Relaxed structures: MnCo4Ge6

In MnCo4Ge6, every Co atom was replaced by Ni or Ir. Each began in the structure of MnCo4Ge6, and the atoms and the lattice relaxed within its symmetry.

MnCo4Ge6 (I-42m), spin-polarized, relaxed in r2SCAN (our DFT code):
{"group": "I-42m", "cell": {"a": 6.08, "c": 8.577}, "sites": [["Co", "8i", 0.183, 0.183, 0.4229], ["Ge", "4c", 0, 0.5, 0], ["Ge", "8i", 0.1624, 0.1624, 0.7086], ["Mn", "2a", 0, 0, 0]]}

MnCo4Ge6 (I-42m), spin-polarized, relaxed in GAM (VASP):
{"group": "I-42m", "cell": {"a": 6.065, "c": 8.768}, "sites": [["Co", "8i", 0.1731, 0.1731, 0.4234], ["Ge", "4c", 0, 0.5, 0], ["Ge", "8i", 0.1751, 0.1751, 0.709], ["Mn", "2a", 0, 0, 0]]}

MnCo4Ge6 (I-42m), spin-polarized, relaxed in HSE06 (our DFT code):
{"group": "I-42m", "cell": {"a": 6.046, "c": 8.587}, "sites": [["Co", "8i", 0.1822, 0.1822, 0.422], ["Ge", "4c", 0, 0.5, 0], ["Ge", "8i", 0.166, 0.166, 0.706], ["Mn", "2a", 0, 0, 0]]}

MnNi4Ge6 (I-42m), spin-polarized, relaxed in PBEsol (our DFT code):
{"group": "I-42m", "cell": {"a": 6.194, "c": 8.412}, "sites": [["Ge", "4c", 0, 0.5, 0], ["Ge", "8i", 0.1502, 0.1502, 0.7208], ["Mn", "2a", 0, 0, 0], ["Ni", "8i", 0.1881, 0.1881, 0.4335]]}

MnNi4Ge6 (I-42m), spin-polarized, relaxed in GAM (VASP) (doubtful: it relaxed to a cell whose proportions differ from the given one's by over 8%):
{"group": "I-42m", "cell": {"a": 6.108, "c": 9.056}, "sites": [["Ge", "4c", 0, 0.5, 0], ["Ge", "8i", 0.1914, 0.1914, 0.7014], ["Mn", "2a", 0, 0, 0], ["Ni", "8i", 0.1682, 0.1682, 0.4187]]}

MnNi4Ge6 (I-42m), spin-polarized, relaxed in HSE06 (our DFT code):
{"group": "I-42m", "cell": {"a": 6.202, "c": 8.557}, "sites": [["Ge", "4c", 0, 0.5, 0], ["Ge", "8i", 0.1539, 0.1539, 0.7125], ["Mn", "2a", 0, 0, 0], ["Ni", "8i", 0.1921, 0.1921, 0.4305]]}

MnIr4Ge6 (I-42m), spin-polarized, not the ground state, relaxed in PBEsol (our DFT code):
{"group": "I-42m", "cell": {"a": 6.447, "c": 9.018}, "sites": [["Ge", "4c", 0, 0.5, 0], ["Ge", "8i", 0.1546, 0.1546, 0.7061], ["Ir", "8i", 0.1925, 0.1925, 0.4204], ["Mn", "2a", 0, 0, 0]]}

MnIr4Ge6 (I-42m), spin-polarized, not the ground state, relaxed in GAM (VASP):
{"group": "I-42m", "cell": {"a": 6.547, "c": 9.167}, "sites": [["Ge", "4c", 0, 0.5, 0], ["Ge", "8i", 0.1565, 0.1565, 0.7046], ["Ir", "8i", 0.1888, 0.1888, 0.4193], ["Mn", "2a", 0, 0, 0]]}

MnIr4Ge6 (I-42m), spin-polarized, not the ground state, relaxed in HSE06 (our DFT code):
{"group": "I-42m", "cell": {"a": 6.455, "c": 9.052}, "sites": [["Ge", "4c", 0, 0.5, 0], ["Ge", "8i", 0.1584, 0.1584, 0.7032], ["Ir", "8i", 0.1907, 0.1907, 0.419], ["Mn", "2a", 0, 0, 0]]}

MnIr4Ge6 (I-42m), held on the lattice of MnCo4Ge6, spin-polarized, relaxed in r2SCAN (our DFT code):
{"group": "I-42m", "cell": {"a": 6.08, "c": 8.577}, "sites": [["Ge", "4c", 0, 0.5, 0], ["Ge", "8i", 0.1556, 0.1556, 0.7064], ["Ir", "8i", 0.1947, 0.1947, 0.4206], ["Mn", "2a", 0, 0, 0]]}

MnIr4Ge6 (I-42m), held on the lattice of MnCo4Ge6, spin-polarized, relaxed in PBEsol (our DFT code):
{"group": "I-42m", "cell": {"a": 6.042, "c": 8.54}, "sites": [["Ge", "4c", 0, 0.5, 0], ["Ge", "8i", 0.1521, 0.1521, 0.7116], ["Ir", "8i", 0.1942, 0.1942, 0.4231], ["Mn", "2a", 0, 0, 0]]}

MnIr4Ge6 (I-42m), held on the lattice of MnCo4Ge6, spin-polarized, relaxed in GAM (VASP):
{"group": "I-42m", "cell": {"a": 6.065, "c": 8.769}, "sites": [["Ge", "4c", 0, 0.5, 0], ["Ge", "8i", 0.1634, 0.1634, 0.705], ["Ir", "8i", 0.1903, 0.1903, 0.4193], ["Mn", "2a", 0, 0, 0]]}

MnIr4Ge6 (I-42m), held on the lattice of MnCo4Ge6, spin-polarized, relaxed in HSE06 (our DFT code):
{"group": "I-42m", "cell": {"a": 6.047, "c": 8.587}, "sites": [["Ge", "4c", 0, 0.5, 0], ["Ge", "8i", 0.1596, 0.1596, 0.705], ["Ir", "8i", 0.1928, 0.1928, 0.4201], ["Mn", "2a", 0, 0, 0]]}
